Relaxed structures: Ga4BP5

In Ga4BP5, every Ga atom was replaced by Al or In. Each began in the structure of Ga4BP5, and the atoms and the lattice relaxed within its symmetry.

Ga4BP5 (R3m), relaxed in MS1 (VASP):
{"group": "R3m", "cell": {"a": 3.738, "c": 46.038}, "sites": [["B", "3a", 0, 0, 0.5984], ["Ga", "3a", 0, 0, 0.2041], ["Ga", "3a", 0, 0, 0.3985], ["Ga", "3a", 0, 0, 0.8009], ["Ga", "3a", 0, 0, 0.9965], ["P", "3a", 0, 0, 0.1529], ["P", "3a", 0, 0, 0.3477], ["P", "3a", 0, 0, 0.5559], ["P", "3a", 0, 0, 0.75], ["P", "3a", 0, 0, 0.9451]]}

Ga4BP5 (R3m), relaxed in r2SCAN+D3(BJ)-ATM (our DFT code):
{"group": "R3m", "cell": {"a": 3.724, "c": 45.864}, "sites": [["B", "3a", 0, 0, 0.5983], ["Ga", "3a", 0, 0, 0.2039], ["Ga", "3a", 0, 0, 0.3987], ["Ga", "3a", 0, 0, 0.8013], ["Ga", "3a", 0, 0, 0.996], ["P", "3a", 0, 0, 0.153], ["P", "3a", 0, 0, 0.3477], ["P", "3a", 0, 0, 0.5557], ["P", "3a", 0, 0, 0.7504], ["P", "3a", 0, 0, 0.9449]]}

Al4BP5 (R3m), relaxed in r2SCAN+D3(BJ)-ATM (our DFT code):
{"group": "R3m", "cell": {"a": 3.739, "c": 46.281}, "sites": [["Al", "3a", 0, 0, 0.004], ["Al", "3a", 0, 0, 0.1988], ["Al", "3a", 0, 0, 0.6014], ["Al", "3a", 0, 0, 0.7961], ["B", "3a", 0, 0, 0.4017], ["P", "3a", 0, 0, 0.055], ["P", "3a", 0, 0, 0.2496], ["P", "3a", 0, 0, 0.4442], ["P", "3a", 0, 0, 0.6522], ["P", "3a", 0, 0, 0.8469]]}

In4BP5 (R3m), unstable to distortion according to a learned potential, relaxed in MS1 (VASP):
{"group": "R3m", "cell": {"a": 4.02, "c": 49.717}, "sites": [["B", "3a", 0, 0, 0.5972], ["In", "3a", 0, 0, 0.2057], ["In", "3a", 0, 0, 0.3979], ["In", "3a", 0, 0, 0.8018], ["In", "3a", 0, 0, 0.9942], ["P", "3a", 0, 0, 0.1546], ["P", "3a", 0, 0, 0.3469], ["P", "3a", 0, 0, 0.5583], ["P", "3a", 0, 0, 0.7507], ["P", "3a", 0, 0, 0.9427]]}

In4BP5 (R3m), unstable to distortion according to a learned potential, relaxed in r2SCAN+D3(BJ)-ATM (our DFT code):
{"group": "R3m", "cell": {"a": 3.996, "c": 49.436}, "sites": [["B", "3a", 0, 0, 0.4026], ["In", "3a", 0, 0, 0.0059], ["In", "3a", 0, 0, 0.1983], ["In", "3a", 0, 0, 0.6021], ["In", "3a", 0, 0, 0.7945], ["P", "3a", 0, 0, 0.0573], ["P", "3a", 0, 0, 0.2492], ["P", "3a", 0, 0, 0.4417], ["P", "3a", 0, 0, 0.653], ["P", "3a", 0, 0, 0.8454]]}

In4BP5 (R3m), held on the lattice of Ga4BP5, relaxed in r2SCAN+D3(BJ)-ATM (our DFT code):
{"group": "R3m", "cell": {"a": 3.725, "c": 45.861}, "sites": [["B", "3a", 0, 0, 0.4005], ["In", "3a", 0, 0, 0.0069], ["In", "3a", 0, 0, 0.1985], ["In", "3a", 0, 0, 0.6027], ["In", "3a", 0, 0, 0.7944], ["P", "3a", 0, 0, 0.0582], ["P", "3a", 0, 0, 0.2493], ["P", "3a", 0, 0, 0.4409], ["P", "3a", 0, 0, 0.6534], ["P", "3a", 0, 0, 0.8451]]}
